Crystal record: Hf3TiC4 (Pmmm)

The starting structure is that of HfC (Fm-3m), with 1/4 of the Hf replaced by Ti in one ordered arrangement.

How was it computed?
PBEsol: plane-wave DFT (VASP), gave the structure
PET-OMAD-S: machine-learned potential, relaxed for itself

Computing times, on virtual CPUs of a shared server
Method | k-points | One run
PBEsol (VASP) | 13×9×6 | 3 min on 2 CPUs
r2SCAN (VASP) | 13×9×6 | 2.5 min on 6 CPUs
PET-OMAD-S | n/a | under 1 s on 1 CPU
One run is the wall time to compute the 8-atom cell from scratch, at fixed geometry with those k-points, plus any analysis of its bands, orbitals and charges, which differs between methods.

The density of states is a broadened average over interpolated bands, and can be 20% or more from the value at the Fermi level itself. The formation energy's elemental references include diamond-cubic C. The k-mesh alone can make changes of about 3% in the density of states, so its trend here is hardly resolved.

Where are the atoms?
The crystal is orthorhombic (Pmmm). Its primitive cell in extended XYZ format, in Å:
8
Lattice="-3.2096 0 0 0 -4.5418 0 0 0 6.4132" pbc="T T T"
C 0 -2.271 3.207
C -1.605 0 4.755
C 0 -2.271 0
C -1.605 0 1.659
Ti 0 0 3.207
Hf 0 0 0
Hf -1.605 -2.271 1.626
Hf -1.605 -2.271 4.787

What is known of its stability?
At 0 K, PET-OMAD-S finds no imaginary vibration in a supercell of 32 atoms.

What does the calculation predict?
Property | PBEsol | PET-OMAD-S
Formation energy (eV/atom) | −0.966 | −0.953
Volume per atom (Å³) | 11.69 | 11.72
Bulk modulus (GPa) | n/a | 234
Density of states at E_F (states/eV per atom) | 0.15 | n/a

It has no band gap in PBEsol, and the states at the Fermi level are mainly C p and Hf d.